Computed properties of Sr3Ca3Zn2 (Pmm2)

This crystal was modelled from Sr3Zn (P4/mmm) by making a 2 + 2 superlattice of Sr and Ca (110) planes, then rearranging the Ca and Sr atoms into a pattern of space group Pmm2.

How was it computed?
We optimised the atoms and lattice with plane-wave r2SCAN in VASP, keeping the symmetry. For comparison we relaxed it with PBEsol (VASP) and the machine-learned potential PET-OMat-S.

Computing times, on virtual CPUs of a shared Intel Xeon server
Method | k-points | One run
r2SCAN (VASP) | 6×3×3 | 4.2 min on 16 CPUs
PBEsol (VASP) | 6×3×3 | 2.5 min on 8 CPUs
PET-OMat-S | n/a | under 1 s on 1 CPU
One run is the wall time to compute the 16-atom cell from scratch, at fixed geometry with those k-points, plus any analysis of its bands, orbitals and charges, which differs between methods.

The density of states is a broadened average over interpolated bands, and can be 20% or more from the value at the Fermi level itself. The k-mesh alone can make changes of about 3% in the density of states, so its trend here is hardly resolved.

Where are the atoms?
The crystal is orthorhombic (Pmm2). Its primitive cell in extended XYZ format, in Å:
16
Lattice="5.4592 0 0.0038 0 10.047 0 -0.0076 0 10.9641" pbc="T T T"
Zn 0 5.058 0.033
Zn -0.004 5.058 5.58
Zn 2.728 5.085 2.808
Zn 2.724 5.042 8.29
Ca 0 10.005 0.143
Ca -0.004 10.005 5.469
Ca 2.728 9.972 2.808
Ca -0.002 6.822 2.806
Ca -0.006 6.808 8.288
Ca -0.006 3.275 8.288
Sr 2.724 0.007 8.29
Sr 2.73 6.909 0.071
Sr 2.726 6.909 5.545
Sr 2.73 3.148 0.044
Sr 2.726 3.148 5.572
Sr -0.002 3.172 2.806

What does the calculation predict?
Method | Formation energy (eV/atom) | Volume per atom (Å³) | Bulk modulus (GPa) | Density of states within 0.4 eV of E_F (states/eV per atom)
r2SCAN | −0.089 | 37.59 | n/a | 0.91
PBEsol | −0.077 | 35.49 | n/a | 0.97
PET-OMat-S | −0.099 | 37.54 | 18 | n/a

It has no band gap in r2SCAN, and the states at the Fermi level are mainly Ca d, Sr d and Zn p.

What is known of its stability?
At 0 K, PET-OMat-S finds no imaginary vibration in a supercell of 32 atoms.